Relaxed structures: H4MnO2Br2

A uniaxial stress strained H4MnO2Br2 along [010]. Positive strain is tensile. The atoms and the rest of the lattice relaxed, so that the only stress is the imposed one.

H4MnO2Br2 (C2/m), spin-polarized, not the ground state, relaxed in PBEsol (VASP):
{"group": "C2/m", "cell": {"a": 7.785, "b": 8.729, "c": 3.853, "beta": 100.65}, "sites": [["Br", "4i", 0.2457, 0, 0.5788], ["H", "8j", 0.0847, 0.3056, 0.1529], ["Mn", "2a", 0, 0, 0], ["O", "4g", 0, 0.2381, 0]]}

H4MnO2Br2 (C2/m), +1% uniaxial strain along [010], spin-polarized, not the ground state, relaxed in r2SCAN (VASP):
{"group": "C2/m", "cell": {"a": 7.756, "b": 8.969, "c": 3.88, "beta": 99.66}, "sites": [["Br", "4i", 0.2479, 0, 0.5694], ["H", "8j", 0.0819, 0.3007, 0.1499], ["Mn", "2a", 0, 0, 0], ["O", "4g", 0, 0.2361, 0]]}

H4MnO2Br2 (C2/m), +1% uniaxial strain along [010], spin-polarized, not the ground state, relaxed in PBEsol (VASP):
{"group": "C2/m", "cell": {"a": 7.757, "b": 8.814, "c": 3.847, "beta": 101.01}, "sites": [["Br", "4i", 0.2469, 0, 0.5822], ["H", "8j", 0.0854, 0.3034, 0.1529], ["Mn", "2a", 0, 0, 0], ["O", "4g", 0, 0.2364, 0]]}

H4MnO2Br2 (C2/m), +2% uniaxial strain along [010], spin-polarized, not the ground state, relaxed in r2SCAN (VASP):
{"group": "C2/m", "cell": {"a": 7.726, "b": 9.058, "c": 3.877, "beta": 100.06}, "sites": [["Br", "4i", 0.249, 0, 0.5732], ["H", "8j", 0.0823, 0.2984, 0.1506], ["Mn", "2a", 0, 0, 0], ["O", "4g", 0, 0.2343, 0]]}

H4MnO2Br2 (C2/m), +2% uniaxial strain along [010], spin-polarized, not the ground state, relaxed in PBEsol (VASP):
{"group": "C2/m", "cell": {"a": 7.722, "b": 8.901, "c": 3.842, "beta": 101.34}, "sites": [["Br", "4i", 0.2482, 0, 0.5853], ["H", "8j", 0.0858, 0.3012, 0.1536], ["Mn", "2a", 0, 0, 0], ["O", "4g", 0, 0.2347, 0]]}

H4MnO2Br2 (C2/m), +3% uniaxial strain along [010], spin-polarized, not the ground state, relaxed in r2SCAN (VASP):
{"group": "C2/m", "cell": {"a": 7.699, "b": 9.146, "c": 3.874, "beta": 100.48}, "sites": [["Br", "4i", 0.2499, 0.5, 0.4229], ["H", "8j", 0.0827, 0.2963, 0.1513], ["Mn", "2a", 0, 0, 0], ["O", "4g", 0, 0.2327, 0]]}

H4MnO2Br2 (C2/m), +3% uniaxial strain along [010], spin-polarized, not the ground state, relaxed in PBEsol (VASP):
{"group": "C2/m", "cell": {"a": 7.689, "b": 8.989, "c": 3.837, "beta": 101.68}, "sites": [["Br", "4i", 0.2495, 0, 0.5886], ["H", "8j", 0.0862, 0.2991, 0.1542], ["Mn", "2a", 0, 0, 0], ["O", "4g", 0, 0.2331, 0]]}

H4MnO2Br2 (C2/m), +3% uniaxial strain along [010], other dimensions held, spin-polarized, not the ground state, relaxed in r2SCAN (VASP):
{"group": "C2/m", "cell": {"a": 7.77, "b": 9.146, "c": 3.884, "beta": 99.17}, "sites": [["Br", "4i", 0.2471, 0, 0.5688], ["H", "8j", 0.0802, 0.2971, 0.1509], ["Mn", "2a", 0, 0, 0], ["O", "4g", 0, 0.2337, 0]]}

H4MnO2Br2 (C2/m), +3% uniaxial strain along [010], other dimensions held, spin-polarized, not the ground state, relaxed in PBEsol (VASP):
{"group": "C2/m", "cell": {"a": 7.795, "b": 8.989, "c": 3.853, "beta": 100.7}, "sites": [["Br", "4i", 0.2457, 0, 0.5842], ["H", "8j", 0.0846, 0.2999, 0.1516], ["Mn", "2a", 0, 0, 0], ["O", "4g", 0, 0.2342, 0]]}
